Computed properties of Sr2Ga3Al (Cm)

This crystal was built from Sr2Zn3Al (Cm) by replacing Zn by Ga.

Method
The geometry is from PBEsol (our DFT code, 420 eV cutoff) under symmetry constraints. Values from the hybrid HSE06 (our DFT code) follow a separate relaxation.

Computing times, on virtual CPUs of a shared AMD EPYC server
Method | k-points | One run
PBEsol (our DFT code) | 9×9×7 | 83 s on 1 CPU
r2SCAN+SOC (our DFT code) | 9×9×7 | 2.8 min on 2 CPUs
HSE06 (our DFT code) | 7×7×6 | 84 s on 4 CPUs
One run is the wall time to compute the 6-atom cell from scratch, at fixed geometry with those k-points, plus any analysis of its bands, orbitals and charges, which differs between methods.

The plasma energy is the unscreened one, from the bands' slopes on the Fermi surface, which was sampled on a fine grid of its own, and not on the k-mesh. It is not the plasmon's energy, which is shifted by transitions between bands. Among metals that have been measured, Drude fits to optical data mostly come within 10% of such values for simple and noble metals. They are up to about 40% lower for transition metals and their compounds, and lower still for strongly correlated ones. The mean over directions is a root mean square. The resistivity is only the part that phonons cause in a perfect, ordered crystal, by the Boltzmann equation with harmonic phonons and no thermal expansion. In tests, half of 74 compounds measured 1.1 to 2 times r2SCAN's value, or 1.2 to 2.1 times PBEsol's, in part from their defects. A quarter measured more, carbides often several times as much, and a few about a third less than was computed. The mean over directions is the inverse of the mean conductivity, and is near a polycrystal's value. HSE06 tends to make a metal's bands too wide and its moments too large, so a GGA is often nearer to measurement.

Properties
Formation energy (eV/atom): PBEsol gives −0.460, HSE06 gives −0.459
Volume per atom (Å³): PBEsol gives 23.05, HSE06 gives 23.93
Resistivity from phonons at 300 K (mean over directions), in μΩ cm: PBEsol gives 30.3
Drude plasma energy (mean over directions), in eV: PBEsol gives 2.75

It has no band gap in PBEsol. It has none in HSE06 either. Local-orbital rev-vdW-DF2 in the program CP2K has no result, as its relaxation didn't settle in 14 steps.

Stability
At 0 K, PBEsol finds no imaginary vibration in a supercell of 108 atoms.

Structure
The crystal is monoclinic (Cm). Its primitive cell in JSON:
{"lattice_angstrom": [[5.4138, -2.3424, -0.0785], [5.4138, 2.3424, -0.0785], [-5.3638, 0.0, 5.5303]], "species": ["Al", "Ga", "Ga", "Ga", "Sr", "Sr"], "fractional": [[0.2893, 0.2893, 0.6035], [0.6118, 0.6118, 0.4219], [0.6111, 0.6111, 0.7872], [0.2904, 0.2904, 0.9655], [0.9996, 0.9996, 0.9953], [0.9008, 0.9008, 0.3945]]}